Computed properties of Ag4CuNiSb2 (Pmm2)

This crystal was derived from Ag4CuNiSn2 (Pmm2; itself made from Ag3Sn by substitution) by replacing Sn by Sb.

Method
PBE: plane-wave DFT, gave the structure
MACE-MPA-0: machine-learned potential, relaxed for itself
r2SCAN: meta-GGA DFT, relaxed for itself

Computing times, on virtual CPUs of a shared Intel Xeon (Granite Rapids) server
Method | k-points | One run
PBE | 9×7×8 | 2.9 min on 2 CPUs
r2SCAN | 9×7×8 | 1.8 min on 8 CPUs
MACE-MPA-0 | n/a | under 1 s on 1 CPU
One run is the wall time to compute the 8-atom cell from scratch, at fixed geometry with those k-points, plus any analysis of its bands, orbitals and charges, which differs between methods.

A machine-learned potential finds that this structure, once disturbed, distorts and gains at least 26 meV per atom. The density of states is a broadened average over interpolated bands, and can be 20% or more from the value at the Fermi level itself. The properties listed below are for a state with no moment on Ni.

Structure
The crystal is orthorhombic (Pmm2). Its primitive cell in extended XYZ format, in Å:
8
Lattice="4.6515 0 0 0 5.7163 0 0 0 5.3971" pbc="T T T"
Ni 2.326 0 3.509
Cu 0 2.858 1.683
Ag 0 1.422 4.608
Ag 2.326 1.419 0.827
Ag 0 4.294 4.608
Ag 2.326 4.298 0.827
Sb 0 0 2.059
Sb 2.326 2.858 3.466

Properties
Method | Formation energy (eV/atom) | Volume per atom (Å³) | Bulk modulus (GPa) | Density of states at E_F (states/eV per atom)
PBE | 0.099 | 17.94 | n/a | 0.36
MACE-MPA-0 | 0.088 | 18.02 | 85 | n/a
r2SCAN | 0.140 | 17.46 | n/a | 0.31

It has no band gap in PBE.

Stability
At 0 K, MACE-MPA-0 finds a vibration that is very soft or unstable. In PBE it is unstable against its elements.